Relaxed structures: ZrSnPtS6

One point defect at a time was put into ZrSnPtS6: Zr vacancy; Sn vacancy. The perfect cell has 36 atoms. Its lattice was held, and the atoms relaxed.

ZrSnPtS6 (Cm), relaxed in rVV10:
{"group": "Cm", "cell": {"a": 18.607, "b": 3.687, "c": 5.749, "beta": 90.62}, "sites": [["Pt", "2a", 0.4953, 0.5, 0.9945], ["S", "2a", 0.0454, 0.5, 0.2208], ["S", "2a", 0.0998, 0, 0.747], ["S", "2a", 0.2215, 0, 0.2576], ["S", "2a", 0.2828, 0.5, 0.752], ["S", "2a", 0.3926, 0.5, 0.2788], ["S", "2a", 0.4504, 0, 0.7426], ["Sn", "2a", 0.1675, 0.5, 0.9955], ["Zr", "2a", 0.3448, 0, 0.0112]]}

A neutral Zr vacancy in ZrSnPtS6 (Cm), 36-atom cell, spin-polarized, relaxed in r2SCAN+rVV10:
35
Lattice="0.0381 7.2542 5.8326 -0.0381 7.2542 -5.8326 -9.1413 -1.8136 -0.0564" pbc="T T T"
Pt -0.105 7.246 -5.773
S -7.23 5.425 -4.509
S -4.063 7.226 -4.448
S -0.83 5.549 -4.33
S -5.061 1.861 -1.56
S -1.942 3.541 -1.59
S -1.966 7.2 -1.602
S -5.038 9.031 -1.559
S -5.11 5.432 -1.525
S -8.312 0.006 -1.326
S -8.327 3.644 -1.345
S -8.442 7.34 -1.251
S -8.42 10.829 -1.265
S -2.408 11.271 -0.689
Sn -6.048 10.957 -0.258
Sn -6.016 -0.043 -0.163
Zr -2.845 5.267 -0.091
Sn -6.116 7.258 -0.091
Zr -2.894 1.654 0.005
Sn -6.085 3.618 -0.049
Pt -0.061 3.632 -0.001
Pt -0.102 7.266 0.031
Zr -2.865 8.802 0
Pt -0.09 10.946 0.236
S -3.625 11.109 1.012
S -7.251 1.789 1.297
S -7.305 5.449 1.335
S -7.155 9.122 1.321
S -0.844 1.848 1.443
S -4.01 3.63 1.418
S -0.877 5.427 1.432
S -4.036 7.193 1.421
S -0.882 9.023 1.531
S -5.24 5.467 4.077
S -1.896 7.172 4.381

A neutral Zr vacancy in ZrSnPtS6 (Cm), 36-atom cell, spin-polarized, relaxed in rVV10:
35
Lattice="0.0331 7.3734 5.7486 -0.0331 7.3734 -5.7486 -9.3032 -1.8433 -0.0466" pbc="T T T"
Pt -0.103 7.368 -5.681
S -7.355 5.523 -4.386
S -4.103 7.371 -4.342
S -0.876 5.641 -4.224
S -5.125 1.894 -1.575
S -1.991 3.613 -1.621
S -2.03 7.322 -1.623
S -5.116 9.174 -1.572
S -5.18 5.52 -1.533
S -8.483 3.71 -1.37
S -8.45 0.011 -1.341
S -8.595 7.456 -1.26
S -8.579 11.008 -1.265
S -2.473 11.444 -0.692
Sn -6.157 11.136 -0.251
Sn -6.113 -0.045 -0.156
Zr -2.886 5.349 -0.088
Sn -6.227 7.377 -0.08
Zr -2.912 1.674 -0.022
Sn -6.179 3.677 -0.043
Pt -0.065 3.696 -0.011
Pt -0.113 7.386 0.03
Zr -2.916 8.939 0.006
Pt -0.092 11.123 0.248
S -3.692 11.273 1.04
S -7.39 1.827 1.331
S -4.049 3.684 1.424
S -7.447 5.53 1.377
S -4.082 7.305 1.436
S -7.295 9.269 1.37
S -0.874 1.889 1.463
S -0.909 5.514 1.453
S -0.917 9.168 1.556
S -5.314 5.552 3.973
S -1.941 7.294 4.265

A neutral Sn vacancy in ZrSnPtS6 (Cm), 36-atom cell, relaxed in r2SCAN+rVV10:
35
Lattice="0.0381 7.2542 5.8326 -0.0381 7.2542 -5.8326 -9.1413 -1.8136 -0.0564" pbc="T T T"
S -1.034 5.485 -4.463
S -7.47 5.711 -4.446
S -4.063 7.283 -4.336
S -2.007 3.617 -1.535
S -4.997 5.627 -1.537
S -1.929 7.305 -1.476
S -5.322 1.837 -1.433
S -5.076 9.1 -1.441
S -1.947 10.951 -1.439
S -8.319 3.683 -1.271
S -8.211 0.061 -1.171
S -8.266 7.28 -1.207
S -8.357 10.915 -1.225
Sn -5.987 3.839 -0.236
Sn -6.066 10.943 -0.067
Zr -3.238 12.77 -0.062
Pt -0.179 0.044 0.042
Zr -3.217 1.731 -0.031
Pt -0.158 3.646 -0.02
Zr -2.772 5.466 0.043
Zr -2.794 9.145 0.038
Sn -6.039 7.347 0.075
Pt -0.042 7.277 0.109
Pt -0.055 10.913 0.114
S -6.768 0.181 0.354
S -1.025 1.921 1.34
S -4.087 3.704 1.419
S -7.237 5.393 1.386
S -7.278 9.189 1.439
S -0.762 5.396 1.514
S -3.965 7.277 1.483
S -4.056 10.894 1.499
S -0.819 9.093 1.562
S -5.137 5.429 4.277
S -1.999 7.274 4.319

A neutral Sn vacancy in ZrSnPtS6 (Cm), 36-atom cell, relaxed in rVV10:
35
Lattice="0.0331 7.3734 5.7486 -0.0331 7.3734 -5.7486 -9.3032 -1.8433 -0.0466" pbc="T T T"
S -1.06 5.585 -4.359
S -7.594 5.817 -4.32
S -4.122 7.403 -4.242
S -2.085 3.672 -1.585
S -5.092 5.705 -1.541
S -1.984 7.429 -1.508
S -1.997 11.133 -1.455
S -5.397 1.85 -1.43
S -5.15 9.257 -1.438
S -8.479 3.748 -1.296
S -8.346 0.079 -1.174
S -8.417 7.409 -1.214
S -8.506 11.1 -1.233
Sn -6.101 3.884 -0.219
Zr -3.296 12.974 -0.053
Pt -0.182 0.053 0.046
Zr -3.257 1.75 -0.027
Pt -0.187 3.72 -0.036
Zr -2.822 5.548 0.021
Zr -2.825 9.289 0.03
Sn -6.17 11.129 -0.048
Pt -0.051 7.399 0.105
Sn -6.144 7.466 0.094
Pt -0.059 11.098 0.121
S -6.859 0.172 0.367
S -1.049 1.966 1.359
S -4.123 3.761 1.424
S -7.388 5.468 1.434
S -0.808 5.487 1.524
S -4.007 7.391 1.487
S -7.42 9.337 1.491
S -4.082 11.07 1.52
S -0.849 9.243 1.591
S -5.209 5.527 4.183
S -2.049 7.387 4.226
